Relaxed structures: W5MoN6

Shear strain was applied to W5MoN6 between [0001] and [1-100]. The strain is the decrease of the right angle between them, in hundredths of a radian. Only the atoms relaxed in the strained cells.

W5MoN6 (P3m1), +1.12% shear strain between [0001] and [1-100], relaxed in PBEsol (VASP):
{"group": "Cm", "cell": {"a": 5.015, "b": 2.896, "c": 19.139, "beta": 90.64}, "sites": [["Mo", "2a", 0.1655, 0.5, 0.4486], ["N", "2a", 0.1668, 0.5, 0.6761], ["N", "2a", 0.1673, 0.5, 0.0109], ["N", "2a", 0.169, 0.5, 0.3452], ["N", "2a", 0.3332, 0, 0.5095], ["N", "2a", 0.3336, 0, 0.8436], ["N", "2a", 0.3344, 0, 0.1784], ["W", "2a", 0.1656, 0.5, 0.7802], ["W", "2a", 0.1663, 0.5, 0.1149], ["W", "2a", 0.332, 0, 0.6126], ["W", "2a", 0.3325, 0, 0.9476], ["W", "2a", 0.3338, 0, 0.2824]]}

W5MoN6 (P3m1), +2.25% shear strain between [0001] and [1-100], relaxed in PBEsol (VASP):
{"group": "Cm", "cell": {"a": 5.015, "b": 2.896, "c": 19.14, "beta": 91.29}, "sites": [["Mo", "2a", 0.1641, 0.5, 0.4486], ["N", "2a", 0.1667, 0.5, 0.6761], ["N", "2a", 0.1682, 0.5, 0.011], ["N", "2a", 0.1709, 0.5, 0.3452], ["N", "2a", 0.333, 0, 0.5095], ["N", "2a", 0.334, 0, 0.8436], ["N", "2a", 0.3359, 0, 0.1784], ["W", "2a", 0.1646, 0.5, 0.7802], ["W", "2a", 0.1663, 0.5, 0.1149], ["W", "2a", 0.3302, 0, 0.6126], ["W", "2a", 0.332, 0, 0.9475], ["W", "2a", 0.334, 0, 0.2824]]}

W5MoN6 (P3m1), +3.38% shear strain between [0001] and [1-100], relaxed in PBEsol (VASP):
{"group": "Cm", "cell": {"a": 5.016, "b": 2.896, "c": 19.141, "beta": 91.94}, "sites": [["Mo", "2a", 0.1628, 0.5, 0.4486], ["N", "2a", 0.1665, 0.5, 0.6761], ["N", "2a", 0.1689, 0.5, 0.011], ["N", "2a", 0.1734, 0.5, 0.3452], ["N", "2a", 0.3326, 0, 0.5095], ["N", "2a", 0.3342, 0, 0.8437], ["N", "2a", 0.3374, 0, 0.1785], ["W", "2a", 0.1635, 0.5, 0.7802], ["W", "2a", 0.1663, 0.5, 0.1149], ["W", "2a", 0.3285, 0, 0.6126], ["W", "2a", 0.3312, 0, 0.9475], ["W", "2a", 0.3347, 0, 0.2824]]}
